Orthorhombic Ca3SiF2 from first principles

Ca3SiF2 was built from Ca3SnF2 (Cmcm) by replacing Sn by Si.

We optimised the atoms and lattice with plane-wave r2SCAN in our DFT code, keeping the symmetry. For comparison we relaxed it with the hybrid HSE06 (our DFT code), PBEsol (our DFT code) and the machine-learned potential PET-MAD-S 1.6.

Computing times, on virtual CPUs of a shared AMD EPYC server
Method | k-points | One run
r2SCAN (our DFT code) | 4×4×5 | 44 s on 1 CPU
PBEsol (our DFT code) | 4×4×5 | 35 s on 1 CPU
r2SCAN+rVV10 (VASP) | 4×4×5 | not given
PBE0 (our DFT code) | 2×2×3 | 41 s on 1 CPU
HSE06 (our DFT code) | 2×2×3 | 39 s on 1 CPU
PET-MAD-S 1.6 | n/a | under 1 s on 1 CPU
One run is the wall time to compute the 12-atom cell from scratch, at fixed geometry with those k-points, plus any analysis of its bands, orbitals and charges, which differs between methods. Semilocal runs correct the energies, forces and stresses of PBE0 (our DFT code) and HSE06 (our DFT code) for a coarse k-mesh, and a single run's time leaves them out.

The HSE06 k-mesh is coarse, which can put its gap about 0.05 eV off.

The crystal is orthorhombic (Cmcm). Its primitive cell in POSCAR format:
Ca3SiF2
1.0
-7.2925 0.1257 0
1.9328 -7.0328 0
0 0 5.0241
F Ca Si
4 6 2
Direct
0.159 0.159 0.5
0.841 0.841 0.5
0.841 0.841 0
0.159 0.159 0
0.8876 0.1124 0.75
0.1124 0.8876 0.25
0.8221 0.5778 0.75
0.1779 0.4222 0.25
0.5778 0.8221 0.25
0.4222 0.1779 0.75
0.2922 0.7078 0.75
0.7078 0.2922 0.25

Property | r2SCAN | HSE06 | PBEsol | PET-MAD-S 1.6
Band gap (eV) | 1.35 | 1.58 | 1.03 | n/a
Formation energy (eV/atom) | −2.326 | −2.200 | −2.146 | −2.324
Volume per atom (Å³) | 21.37 | 21.57 | 20.92 | 21.60
Mean static permittivity | 22.2 | n/a | n/a | n/a
Bulk modulus (GPa) | n/a | 46 | 46 | 46
Harmonic-mean hole mass (m_e) | n/a | n/a | 0.45 | n/a
Long-wavelength refractive index | 2.90 | n/a | n/a | n/a
Shear modulus (GPa) | n/a | 27 | 27 | 24

PBE0 typically makes a semiconductor's gap 0.5 eV too wide. The hybrid PBE0 in our DFT code disagrees on the band gap, giving 2.25 eV.

At 0 K, r2SCAN finds no imaginary vibration at the zone centre.